Relaxed structures: Na2InBiI6

In Na2InBiI6, every Bi atom was replaced by As, Y or Sb. Each began in the structure of Na2InBiI6, and the atoms and the lattice relaxed within its symmetry.

Na2InBiI6 (R3), relaxed in r2SCAN+D3(BJ):
{"group": "R3", "cell": {"a": 7.959, "c": 22.204}, "sites": [["Bi", "3a", 0, 0, 0.3247], ["I", "9b", 0.0109, 0.3359, 0.9152], ["I", "9b", 0.0423, 0.694, 0.0773], ["In", "3a", 0, 0, 0.8152], ["Na", "3a", 0, 0, 0.5094], ["Na", "3a", 0, 0, 0.9977]]}

Na2InAsI6 (R3), relaxed in PBEsol:
{"group": "R3", "cell": {"a": 7.831, "c": 21.286}, "sites": [["As", "3a", 0, 0, 0.6751], ["I", "9b", 0.0187, 0.3806, 0.4191], ["I", "9b", 0.0457, 0.6757, 0.2612], ["In", "3a", 0, 0, 0.1811], ["Na", "3a", 0, 0, 0.4832], ["Na", "3a", 0, 0, 0.9953]]}

Na2InAsI6 (R3), relaxed in r2SCAN:
{"group": "R3", "cell": {"a": 7.893, "c": 21.757}, "sites": [["As", "3a", 0, 0, 0.6744], ["I", "9b", 0.0002, 0.707, 0.5946], ["I", "9b", 0.0189, 0.3124, 0.7506], ["In", "3a", 0, 0, 0.1818], ["Na", "3a", 0, 0, 0.4855], ["Na", "3a", 0, 0, 0.9983]]}

Na2InAsI6 (R3), relaxed in r2SCAN+D3(BJ):
{"group": "R3", "cell": {"a": 7.793, "c": 21.588}, "sites": [["As", "3a", 0, 0, 0.3258], ["I", "9b", 0.0364, 0.3543, 0.916], ["I", "9b", 0.0378, 0.6691, 0.0727], ["In", "3a", 0, 0, 0.8187], ["Na", "3a", 0, 0, 0.0007], ["Na", "3a", 0, 0, 0.5131]]}

Na2InYI6 (R3), relaxed in r2SCAN+D3(BJ):
{"group": "R3", "cell": {"a": 7.94, "c": 22.011}, "sites": [["I", "9b", 0.0028, 0.3212, 0.75], ["I", "9b", 0.0163, 0.6349, 0.2566], ["In", "3a", 0, 0, 0.1873], ["Na", "3a", 0, 0, 0.0035], ["Na", "3a", 0, 0, 0.4897], ["Y", "3a", 0, 0, 0.6753]]}

Na2InSbI6 (R3), relaxed in PBEsol:
{"group": "R3", "cell": {"a": 7.93, "c": 21.887}, "sites": [["I", "9b", 0.0269, 0.339, 0.9138], ["I", "9b", 0.0385, 0.6767, 0.0756], ["In", "3a", 0, 0, 0.8176], ["Na", "3a", 0, 0, 0.0011], ["Na", "3a", 0, 0, 0.5128], ["Sb", "3a", 0, 0, 0.3248]]}

Na2InSbI6 (R3), relaxed in r2SCAN+D3(BJ):
{"group": "R3", "cell": {"a": 7.904, "c": 22.108}, "sites": [["I", "9b", 0.0171, 0.3413, 0.9153], ["I", "9b", 0.0404, 0.6872, 0.0758], ["In", "3a", 0, 0, 0.8172], ["Na", "3a", 0, 0, 0.5101], ["Na", "3a", 0, 0, 0.9979], ["Sb", "3a", 0, 0, 0.3256]]}

Na2InYI6 (R3), held on the lattice of Na2InBiI6, relaxed in HSE06:
{"group": "R3", "cell": {"a": 8.129, "c": 22.41}, "sites": [["I", "9b", 0.0237, 0.3469, 0.9174], ["I", "9b", 0.0529, 0.6925, 0.0749], ["In", "3a", 0, 0, 0.8114], ["Na", "3a", 0, 0, 0.5124], ["Na", "3a", 0, 0, 0.9999], ["Y", "3a", 0, 0, 0.3236]]}

Na2InYI6 (R3), held on the lattice of Na2InBiI6, relaxed in PBEsol:
{"group": "R3", "cell": {"a": 7.978, "c": 22.008}, "sites": [["I", "9b", 0.0243, 0.345, 0.9159], ["I", "9b", 0.0464, 0.6882, 0.0757], ["In", "3a", 0, 0, 0.8143], ["Na", "3a", 0, 0, 0.5117], ["Na", "3a", 0, 0, 0.9996], ["Y", "3a", 0, 0, 0.3242]]}

Na2InYI6 (R3), held on the lattice of Na2InBiI6, relaxed in r2SCAN:
{"group": "R3", "cell": {"a": 8.062, "c": 22.388}, "sites": [["I", "9b", 0.0199, 0.3461, 0.9171], ["I", "9b", 0.0493, 0.6935, 0.0755], ["In", "3a", 0, 0, 0.8124], ["Na", "3a", 0, 0, 0.5112], ["Na", "3a", 0, 0, 0.9985], ["Y", "3a", 0, 0, 0.3242]]}

Na2InYI6 (R3), held on the lattice of Na2InBiI6, relaxed in r2SCAN+D3(BJ):
{"group": "R3", "cell": {"a": 7.961, "c": 22.2}, "sites": [["I", "9b", 0.0158, 0.3457, 0.917], ["I", "9b", 0.0478, 0.6968, 0.0762], ["In", "3a", 0, 0, 0.813], ["Na", "3a", 0, 0, 0.5101], ["Na", "3a", 0, 0, 0.997], ["Y", "3a", 0, 0, 0.3246]]}
